Relaxed structures: Se

The crystal structure of Se was changed from P21/c to R-3m, P3121, R-3 or P3221. The composition was held, and the atoms and the lattice relaxed within each structure's symmetry.

Se (P21/c), relaxed in LDA (SIESTA):
{"group": "P2_1/c", "cell": {"a": 8.76, "b": 7.73, "c": 12.918, "beta": 94.05}, "sites": [["Se", "4e", 0.0364, 0.5809, 0.6334], ["Se", "4e", 0.1241, 0.6377, 0.8865], ["Se", "4e", 0.1612, 0.655, 0.0775], ["Se", "4e", 0.2475, 0.2106, 0.5118], ["Se", "4e", 0.2591, 0.1017, 0.1641], ["Se", "4e", 0.322, 0.0333, 0.7785], ["Se", "4e", 0.3668, 0.7343, 0.8307], ["Se", "4e", 0.4571, 0.2023, 0.9134]]}

Se (P3121), relaxed in LDA (SIESTA) (doubtful: it relaxed to a cell whose proportions differ from the given one's by over 8%):
{"group": "P3_121", "cell": {"a": 3.996, "c": 5.204}, "sites": [["Se", "3a", 0, 0.2629, "2/3"]]}

Se (R-3), relaxed in rev-vdW-DF2 (VASP):
{"group": "R-3", "cell": {"a": 10.943, "c": 4.503}, "sites": [["Se", "18f", 0.0396, 0.2135, 0.1288]]}

Se (R-3), relaxed in LDA (SIESTA):
{"group": "R-3", "cell": {"a": 10.7, "c": 4.489}, "sites": [["Se", "18f", 0.0385, 0.2223, 0.1411]]}

Se (P3221), relaxed in LDA (SIESTA) (doubtful: it relaxed to a cell whose proportions differ from the given one's by over 8%):
{"group": "P3_221", "cell": {"a": 3.996, "c": 5.204}, "sites": [["Se", "3b", 0, 0.2629, "5/6"]]}
